Relaxed structures: W2PtAl5

In W2PtAl5, one Al atom in 20 (next to 8 Al and 4 W) was replaced by Zn, Ga or Ge. All runs used one cell of 32 atoms, in which the atoms and the lattice relaxed.

Zn substituting for Al (next to 8 Al and 4 W) in W2PtAl5 (P4/mmm), 1 in 20, relaxed in PBEsol (GPAW):
{"group": "I4/mmm", "cell": {"a": 7.662, "c": 16.35}, "sites": [["Al", "2b", 0, 0, 0.5], ["Al", "4c", 0, 0.5, 0], ["Al", "16n", 0, 0.2493, 0.1273], ["Al", "16n", 0, 0.2499, 0.3712], ["Pt", "8f", 0.25, 0.25, 0.25], ["W", "4d", 0, 0.5, 0.25], ["W", "4e", 0, 0, 0.2491], ["W", "8h", 0.2476, 0.2476, 0.5], ["Zn", "2a", 0, 0, 0]]}

Ga substituting for Al (next to 8 Al and 4 W) in W2PtAl5 (P4/mmm), 1 in 20, relaxed in PBEsol (GPAW):
{"group": "I4/mmm", "cell": {"a": 7.668, "c": 16.382}, "sites": [["Al", "2a", 0, 0, 0], ["Al", "4c", 0, 0.5, 0], ["Al", "16n", 0, 0.2499, 0.1287], ["Al", "16n", 0, 0.2503, 0.3707], ["Ga", "2b", 0, 0, 0.5], ["Pt", "8f", 0.25, 0.25, 0.25], ["W", "4d", 0, 0.5, 0.25], ["W", "4e", 0, 0, 0.2497], ["W", "8h", 0.2493, 0.2493, 0.5]]}

Ge substituting for Al (next to 8 Al and 4 W) in W2PtAl5 (P4/mmm), 1 in 20, relaxed in PBEsol (GPAW):
{"group": "I4/mmm", "cell": {"a": 7.674, "c": 16.382}, "sites": [["Al", "2a", 0, 0, 0], ["Al", "4c", 0, 0.5, 0], ["Al", "16n", 0, 0.2499, 0.369], ["Al", "16n", 0, 0.2503, 0.1283], ["Ge", "2b", 0, 0, 0.5], ["Pt", "8f", 0.25, 0.25, 0.25], ["W", "4d", 0, 0.5, 0.25], ["W", "4e", 0, 0, 0.248], ["W", "8h", 0.244, 0.244, 0.5]]}
